Relaxed structures: MoOSe

One point defect at a time was put into MoOSe: Se vacancy; Mo-on-Se antisite. The perfect cell has 24 atoms. Its lattice was held, and the atoms relaxed.

A neutral Se vacancy in MoOSe (P213), 24-atom cell, relaxed in PBEsol:
{"group": "R3", "cell": {"a": 7.866, "c": 19.268}, "sites": [["Mo", "3a", 0, 0, 0.0072], ["Mo", "3a", 0, 0, 0.5096], ["Mo", "9b", 0.0019, 0.2675, 0.3142], ["Mo", "9b", 0.0358, 0.4617, 0.5122], ["O", "3a", 0, 0, 0.3201], ["O", "3a", 0, 0, 0.8478], ["O", "9b", 0.1059, 0.4242, 0.7239], ["O", "9b", 0.1182, 0.4281, 0.2259], ["Se", "3a", 0, 0, 0.1651], ["Se", "9b", 0.0046, 0.7059, 0.9458], ["Se", "9b", 0.0223, 0.5752, 0.1067]]}

A neutral Mo-on-Se antisite in MoOSe (P213), 24-atom cell, relaxed in PBEsol:
{"group": "R3", "cell": {"a": 7.866, "c": 19.268}, "sites": [["Mo", "3a", 0, 0, 0.0266], ["Mo", "3a", 0, 0, 0.5217], ["Mo", "3a", 0, 0, 0.7319], ["Mo", "9b", 0.0299, 0.4464, 0.4875], ["Mo", "9b", 0.0445, 0.456, 0.9833], ["O", "3a", 0, 0, 0.332], ["O", "3a", 0, 0, 0.8352], ["O", "9b", 0.0909, 0.4211, 0.7234], ["O", "9b", 0.1218, 0.4252, 0.2262], ["Se", "3a", 0, 0, 0.1648], ["Se", "9b", 0.0247, 0.5959, 0.1018], ["Se", "9b", 0.0508, 0.6135, 0.6071]]}
